Relaxed structures: TaTe4

In TaTe4, one Ta atom in 8 was replaced by Cr or Co. All runs used one cell of 40 atoms, in which the atoms and the lattice relaxed.

TaTe4 (Cccm), relaxed in PBEsol:
{"group": "Cccm", "cell": {"a": 9.202, "b": 9.207, "c": 6.779}, "sites": [["Ta", "4a", 0, 0, 0.25], ["Te", "8l", 0.0899, 0.234, 0], ["Te", "8l", 0.234, 0.0899, 0.5]]}

TaTe4 (Cccm), relaxed in r2SCAN:
{"group": "Cccm", "cell": {"a": 9.354, "b": 9.358, "c": 6.915}, "sites": [["Ta", "4a", 0, 0, 0.25], ["Te", "8l", 0.0914, 0.23, 0], ["Te", "8l", 0.23, 0.0914, 0.5]]}

Cr substituting for Ta in TaTe4 (Cccm), 1 in 8, spin-polarized, relaxed in PBEsol:
40
Lattice="-6.4901 -6.4902 -6.7778 6.4902 6.4915 -6.7786 6.4937 -6.4951 6.7788" pbc="T T T"
Ta 0.002 0 -11.831
Te 1.041 -2.085 -10.162
Te 2.114 0.95 -10.151
Ta 0.002 0 -8.492
Te 4.366 -5.607 -6.77
Te -2.05 -5.514 -6.801
Te 0.98 -4.439 -6.801
Te -0.878 -2.119 -6.77
Te 5.487 -2.146 -6.754
Te 4.351 0.998 -6.754
Te 2.099 -0.906 -6.745
Te 5.586 4.381 -6.747
Cr 0.006 -6.496 -5.404
Ta 6.495 -0.005 -5.119
Ta 0.002 0 -5.022
Te 0.832 -8.455 -3.481
Te -1.953 -7.321 -3.484
Te 1.963 -5.67 -3.483
Te -0.821 -4.537 -3.481
Te 4.384 -7.447 -3.373
Te 5.457 -4.411 -3.382
Te 7.363 -2.155 -3.418
Te 0.953 -2.113 -3.361
Te 4.344 -0.869 -3.416
Te 8.645 0.862 -3.416
Te 2.085 1.039 -3.37
Te 5.628 2.146 -3.418
Ta 0.002 -0.001 -1.683
Ta 6.495 -0.005 -1.74
Ta 0.005 -6.496 -1.467
Te 0.914 -10.877 0.035
Te 2.149 -7.499 0.024
Te 4.399 -5.59 0.034
Te 1.012 -4.355 0.024
Te 7.378 -4.377 0.008
Te 5.519 -2.062 -0.024
Te 8.551 -0.986 -0.024
Te 2.132 -0.889 0.007
Te 4.413 -7.535 3.409
Te 5.545 -4.383 3.419

Co substituting for Ta in TaTe4 (Cccm), 1 in 8, spin-polarized, relaxed in PBEsol:
{"group": "F222", "cell": {"a": 13.694, "b": 18.352, "c": 18.408}, "sites": [["Co", "4c", 0.25, 0.25, 0.25], ["Ta", "4a", 0, 0, 0], ["Ta", "4b", 0, 0, 0.5], ["Ta", "4d", 0.25, 0.25, 0.75], ["Ta", "8e", 0.2398, 0, 0], ["Ta", "8j", 0.0246, 0.25, 0.75], ["Te", "16k", 0.1206, 0.1168, 0.048], ["Te", "16k", 0.1218, 0.1418, 0.2098], ["Te", "16k", 0.1227, 0.2092, 0.3576], ["Te", "16k", 0.1245, 0.0421, 0.8798], ["Te", "16k", 0.1252, 0.0472, 0.3864], ["Te", "16k", 0.1292, 0.1177, 0.5408], ["Te", "16k", 0.1305, 0.2018, 0.8706], ["Te", "16k", 0.1311, 0.1296, 0.7008]]}

Co substituting for Ta in TaTe4 (Cccm), 1 in 8, spin-polarized, relaxed in r2SCAN:
{"group": "F222", "cell": {"a": 14.012, "b": 18.665, "c": 18.736}, "sites": [["Co", "4c", 0.25, 0.25, 0.25], ["Ta", "4a", 0, 0, 0], ["Ta", "4b", 0, 0, 0.5], ["Ta", "4d", 0.25, 0.25, 0.75], ["Ta", "8e", 0.2377, 0, 0], ["Ta", "8j", 0.0277, 0.25, 0.75], ["Te", "16k", 0.1185, 0.1434, 0.2086], ["Te", "16k", 0.1194, 0.2078, 0.3558], ["Te", "16k", 0.12, 0.1148, 0.049], ["Te", "16k", 0.1245, 0.0429, 0.8817], ["Te", "16k", 0.1246, 0.0484, 0.3887], ["Te", "16k", 0.1296, 0.1154, 0.5408], ["Te", "16k", 0.1313, 0.201, 0.8689], ["Te", "16k", 0.1321, 0.1316, 0.6997]]}
